Computed properties of Au3TeF8 (C222)

This crystal was modelled from Ag3TeF8 (C222) by replacing Ag by Au.

How was it computed?
GPAW relaxed the cell in PBEsol, with GPAW's PBE PAW data sets, plane waves to 600 eV, Gaussian smearing of 0.1 eV.

Computing times, on virtual CPUs of a shared Intel Xeon server
Method | k-points | One run
PBEsol (GPAW) | 6×6×5 | 2.1 min on 8 CPUs
r2SCAN (GPAW) | 6×6×5 | 5.5 min on 8 CPUs
r2SCAN-L (VASP) | 6×6×5 | not given
One run is the wall time to compute the 12-atom cell from scratch, at fixed geometry with those k-points, plus any analysis of its bands, orbitals and charges, which differs between methods.

A machine-learned potential finds that this structure, once disturbed, distorts and gains at least 177 meV per atom. The density of states is a broadened average over interpolated bands, and can be 20% or more from the value at the Fermi level itself.

Where are the atoms?
The crystal is orthorhombic (C222). Its primitive cell in POSCAR format:
Au3TeF8
1.0
2.8014 -5.4695 0
2.8014 5.4695 0
0 0 7.3329
F Au Te
8 3 1
Direct
0.808 0.192 0
0.192 0.808 0
0.8062 0.1938 0.5
0.1938 0.8062 0.5
0.2303 0.2744 0.6978
0.7697 0.7256 0.6978
0.2744 0.2303 0.3022
0.7256 0.7697 0.3022
0 0 0
0 0.5 0.762
0.5 0 0.238
0 0 0.5

What does the calculation predict?
Property | PBEsol
Formation energy (eV/atom) | −0.999
Volume per atom (Å³) | 18.73
Density of states within 0.4 eV of E_F (states/eV per atom) | 0.51

It has no band gap in PBEsol, and the states at the Fermi level are mainly Au d and F p. Local-orbital LDA in the program SIESTA has no result, as its cell changes shape by over a third as it relaxes. The hybrid HSE06 in the program VASP has no result, as it failed a test of convergence.